Relaxed structures: ZrNiAl

Biaxial strain was applied to ZrNiAl in the (0001) plane. Positive strain is tensile. Indices refer to the conventional cell of the ordered crystal (P-62m). The atoms and the rest of the lattice relaxed, so that the only stress is the imposed one.

ZrNiAl (P-62m), relaxed in PBEsol (VASP):
{"group": "P-62m", "cell": {"a": 6.814, "c": 3.487}, "sites": [["Al", "3f", 0, 0.2487, 0], ["Ni", "1b", 0, 0, 0.5], ["Ni", "2c", "1/3", "2/3", 0], ["Zr", "3g", 0, 0.59, 0.5]]}

ZrNiAl (P-62m), -1.5% biaxial strain in the (0001) plane, relaxed in PBEsol (VASP):
{"group": "P-62m", "cell": {"a": 6.712, "c": 3.581}, "sites": [["Al", "3f", 0, 0.247, 0], ["Ni", "1b", 0, 0, 0.5], ["Ni", "2c", "1/3", "2/3", 0], ["Zr", "3g", 0, 0.5882, 0.5]]}

ZrNiAl (P-62m), -3% biaxial strain in the (0001) plane, relaxed in PBEsol (VASP):
{"group": "P-62m", "cell": {"a": 6.61, "c": 3.686}, "sites": [["Al", "3f", 0, 0.2455, 0], ["Ni", "1b", 0, 0, 0.5], ["Ni", "2c", "1/3", "2/3", 0], ["Zr", "3g", 0, 0.5858, 0.5]]}

ZrNiAl (P-62m), -4.5% biaxial strain in the (0001) plane, relaxed in PBEsol (VASP):
{"group": "P-62m", "cell": {"a": 6.507, "c": 3.786}, "sites": [["Al", "3f", 0, 0.245, 0], ["Ni", "1b", 0, 0, 0.5], ["Ni", "2c", "1/3", "2/3", 0], ["Zr", "3g", 0, 0.5841, 0.5]]}

ZrNiAl (P-62m), -4.5% biaxial strain in the (0001) plane, other dimensions held, relaxed in PBEsol (VASP):
{"group": "P-62m", "cell": {"a": 6.507, "c": 3.487}, "sites": [["Al", "3f", 0, 0.2468, 0], ["Ni", "1b", 0, 0, 0.5], ["Ni", "2c", "1/3", "2/3", 0], ["Zr", "3g", 0, 0.5874, 0.5]]}
